Relaxed structures: LaSO

A uniaxial stress strained LaSO along [100]. Positive strain is tensile. The atoms and the rest of the lattice relaxed, so that the only stress is the imposed one.

LaSO (Cmce), -1.5% uniaxial strain along [100], relaxed in PBEsol:
{"group": "Cmce", "cell": {"a": 12.962, "b": 5.892, "c": 5.888}, "sites": [["La", "8d", 0.1605, 0, 0.5], ["O", "8e", 0.25, 0.245, 0.25], ["S", "8f", 0, 0.1262, 0.8735]]}

LaSO (Cmce), -1.5% uniaxial strain along [100], relaxed in r2SCAN:
{"group": "Cmce", "cell": {"a": 13.07, "b": 5.973, "c": 5.968}, "sites": [["La", "8d", 0.1612, 0, 0.5], ["O", "8e", 0.25, 0.2437, 0.25], ["S", "8f", 0, 0.124, 0.8756]]}

LaSO (Cmce), -0.75% uniaxial strain along [100], relaxed in PBEsol:
{"group": "Cmce", "cell": {"a": 13.06, "b": 5.881, "c": 5.876}, "sites": [["La", "8d", 0.1605, 0, 0.5], ["O", "8e", 0.25, 0.2452, 0.25], ["S", "8f", 0, 0.1266, 0.8731]]}

LaSO (Cmce), -0.75% uniaxial strain along [100], relaxed in r2SCAN:
{"group": "Cmce", "cell": {"a": 13.17, "b": 5.962, "c": 5.956}, "sites": [["La", "8d", 0.1612, 0, 0.5], ["O", "8e", 0.25, 0.244, 0.25], ["S", "8f", 0, 0.1244, 0.8753]]}

LaSO (Cmce), +0.75% uniaxial strain along [100], relaxed in PBEsol:
{"group": "Cmce", "cell": {"a": 13.258, "b": 5.858, "c": 5.854}, "sites": [["La", "8d", 0.1605, 0, 0.5], ["O", "8e", 0.25, 0.2456, 0.25], ["S", "8f", 0, 0.1273, 0.8724]]}

LaSO (Cmce), +0.75% uniaxial strain along [100], relaxed in r2SCAN:
{"group": "Cmce", "cell": {"a": 13.369, "b": 5.94, "c": 5.935}, "sites": [["La", "8d", 0.1612, 0, 0.5], ["O", "8e", 0.25, 0.2445, 0.25], ["S", "8f", 0, 0.125, 0.8747]]}

LaSO (Cmce), +1.5% uniaxial strain along [100], relaxed in PBEsol:
{"group": "Cmce", "cell": {"a": 13.356, "b": 5.847, "c": 5.843}, "sites": [["La", "8d", 0.1605, 0, 0.5], ["O", "8e", 0.25, 0.2458, 0.25], ["S", "8f", 0, 0.1276, 0.8721]]}

LaSO (Cmce), +1.5% uniaxial strain along [100], relaxed in r2SCAN:
{"group": "Cmce", "cell": {"a": 13.468, "b": 5.929, "c": 5.924}, "sites": [["La", "8d", 0.1612, 0, 0.5], ["O", "8e", 0.25, 0.2447, 0.25], ["S", "8f", 0, 0.1253, 0.8744]]}

LaSO (Cmce), +1.5% uniaxial strain along [100], other dimensions held, relaxed in PBEsol:
{"group": "Cmce", "cell": {"a": 13.356, "b": 5.869, "c": 5.865}, "sites": [["La", "8d", 0.1608, 0, 0.5], ["O", "8e", 0.25, 0.2456, 0.25], ["S", "8f", 0, 0.1272, 0.8725]]}

LaSO (Cmce), +1.5% uniaxial strain along [100], other dimensions held, relaxed in r2SCAN:
{"group": "Cmce", "cell": {"a": 13.468, "b": 5.951, "c": 5.945}, "sites": [["La", "8d", 0.1615, 0, 0.5], ["O", "8e", 0.25, 0.2445, 0.25], ["S", "8f", 0, 0.125, 0.8747]]}
